Relaxed structures: Ti4PtZn

The outermost plane of Ti on both faces of a (101) film of Ti4PtZn was replaced by Mn, Nb or Hf. The film has 18 atoms in its cell. They relaxed, at the in-plane lattice that an earlier step gave it.

A (101) film of Ti4PtZn, about 9 Å thick, relaxed in PBEsol:
18
Lattice="10.2512 0 0 0 3.0949 0 0 0 20.8916" pbc="T T F"
Ti 6.335 0 6.682
Ti 1.017 1.547 6.651
Zn 4.044 1.547 7.193
Pt 9.457 0 7.597
Ti 2.23 0 8.457
Ti 7.421 1.547 8.501
Ti 5.251 0 9.297
Ti 0.176 1.547 9.522
Pt 8.383 0 10.446
Zn 3.257 1.547 10.446
Ti 6.337 1.547 11.37
Ti 1.263 0 11.594
Ti 4.284 0 12.435
Ti 9.345 1.547 12.391
Pt 7.308 0 13.295
Zn 2.47 1.547 13.699
Ti 0.179 0 14.21
Ti 5.497 1.547 14.241

A (101) film of Ti4PtZn, about 9 Å thick, relaxed in r2SCAN:
18
Lattice="10.2512 0 0 0 3.0949 0 0 0 20.8916" pbc="T T F"
Ti 6.343 0 6.62
Ti 1.018 1.547 6.604
Zn 4.07 1.547 7.105
Pt 9.464 0 7.562
Ti 2.266 0 8.41
Ti 7.429 1.547 8.478
Ti 5.248 0 9.273
Ti 0.192 1.547 9.51
Pt 8.383 0 10.446
Zn 3.257 1.547 10.446
Ti 6.322 1.547 11.382
Ti 1.266 0 11.618
Ti 9.336 1.547 12.414
Ti 4.248 0 12.481
Pt 7.301 0 13.33
Zn 2.443 1.547 13.786
Ti 0.171 0 14.271
Ti 5.496 1.547 14.287

A (101) film of Ti4PtZn, about 9 Å thick, with Mn for the outermost Ti, spin-polarized, relaxed in PBEsol:
18
Lattice="10.2512 0 0 0 3.0949 0 0 0 20.5899" pbc="T T F"
Mn 1.122 1.547 6.593
Mn 6.118 0 6.78
Zn 3.998 1.547 7.083
Pt 9.488 0 7.523
Ti 7.434 1.547 8.278
Ti 2.214 0 8.38
Ti 5.23 0 9.155
Ti 0.157 1.547 9.403
Pt 8.383 0 10.295
Zn 3.257 1.547 10.295
Ti 6.356 1.547 11.187
Ti 1.284 0 11.435
Ti 4.299 0 12.21
Ti 9.331 1.547 12.312
Pt 7.277 0 13.067
Zn 2.516 1.547 13.507
Mn 0.396 0 13.81
Mn 5.392 1.547 13.997

A (101) film of Ti4PtZn, about 9 Å thick, with Mn for the outermost Ti, spin-polarized, relaxed in r2SCAN (doubtful):
18
Lattice="10.2512 0 0 0 3.0949 0 0 0 20.5899" pbc="T T F"
Mn 6.421 0 6.41
Mn 1.099 1.547 6.419
Zn 4.191 1.547 7.137
Pt 9.45 0 7.424
Ti 2.257 0 8.321
Ti 7.422 1.547 8.298
Ti 5.237 0 9.2
Ti 0.159 1.547 9.324
Pt 8.383 0 10.295
Zn 3.257 1.547 10.295
Ti 6.355 1.547 11.266
Ti 1.277 0 11.389
Ti 4.257 0 12.269
Ti 9.343 1.547 12.292
Pt 7.315 0 13.166
Zn 2.323 1.547 13.453
Mn 0.093 0 14.18
Mn 5.415 1.547 14.171

A (101) film of Ti4PtZn, about 9 Å thick, with Nb for the outermost Ti, relaxed in PBEsol:
18
Lattice="10.2512 0 0 0 3.0949 0 0 0 20.5899" pbc="T T F"
Nb 1.163 1.547 6.436
Nb 6.361 0 6.597
Zn 4.059 1.547 6.984
Pt 9.439 0 7.409
Ti 2.255 0 8.28
Ti 7.432 1.547 8.396
Ti 5.268 0 9.163
Ti 0.169 1.547 9.317
Pt 8.383 0 10.295
Zn 3.257 1.547 10.295
Ti 6.345 1.547 11.273
Ti 1.246 0 11.427
Ti 9.333 1.547 12.194
Ti 4.259 0 12.31
Pt 7.327 0 13.181
Zn 2.455 1.547 13.606
Nb 0.153 0 13.993
Nb 5.351 1.547 14.154

A (101) film of Ti4PtZn, about 9 Å thick, with Nb for the outermost Ti, relaxed in r2SCAN:
18
Lattice="10.2512 0 0 0 3.0949 0 0 0 20.5899" pbc="T T F"
Nb 1.18 1.547 6.377
Nb 6.417 0 6.535
Zn 4.106 1.547 6.953
Pt 9.431 0 7.344
Ti 2.274 0 8.247
Ti 7.435 1.547 8.39
Ti 5.266 0 9.168
Ti 0.172 1.547 9.286
Pt 8.383 0 10.295
Zn 3.257 1.547 10.295
Ti 6.342 1.547 11.304
Ti 1.248 0 11.422
Ti 9.33 1.547 12.2
Ti 4.24 0 12.343
Pt 7.334 0 13.246
Zn 2.408 1.547 13.637
Nb 0.097 0 14.055
Nb 5.334 1.547 14.213

A (101) film of Ti4PtZn, about 9 Å thick, with Hf for the outermost Ti, relaxed in PBEsol:
18
Lattice="10.2512 0 0 0 3.0949 0 0 0 20.5899" pbc="T T F"
Hf 1.041 1.547 6.344
Hf 6.414 0 6.396
Zn 4.055 1.547 7.03
Pt 9.38 0 7.414
Ti 2.245 0 8.302
Ti 7.404 1.547 8.391
Ti 5.242 0 9.163
Ti 0.178 1.547 9.339
Pt 8.383 0 10.295
Zn 3.257 1.547 10.295
Ti 6.336 1.547 11.251
Ti 1.272 0 11.426
Ti 9.361 1.547 12.199
Ti 4.269 0 12.288
Pt 7.385 0 13.176
Zn 2.458 1.547 13.56
Hf 0.1 0 14.194
Hf 5.472 1.547 14.246

A (101) film of Ti4PtZn, about 9 Å thick, with Hf for the outermost Ti, relaxed in r2SCAN:
18
Lattice="10.2512 0 0 0 3.0949 0 0 0 20.5899" pbc="T T F"
Hf 6.433 0 6.335
Hf 1.042 1.547 6.292
Zn 4.074 1.547 6.92
Pt 9.395 0 7.387
Ti 2.289 0 8.248
Ti 7.416 1.547 8.368
Ti 5.24 0 9.129
Ti 0.202 1.547 9.33
Pt 8.383 0 10.295
Zn 3.257 1.547 10.295
Ti 6.312 1.547 11.26
Ti 1.274 0 11.461
Ti 9.349 1.547 12.222
Ti 4.225 0 12.342
Pt 7.371 0 13.203
Zn 2.44 1.547 13.67
Hf 0.08 0 14.255
Hf 5.472 1.547 14.298
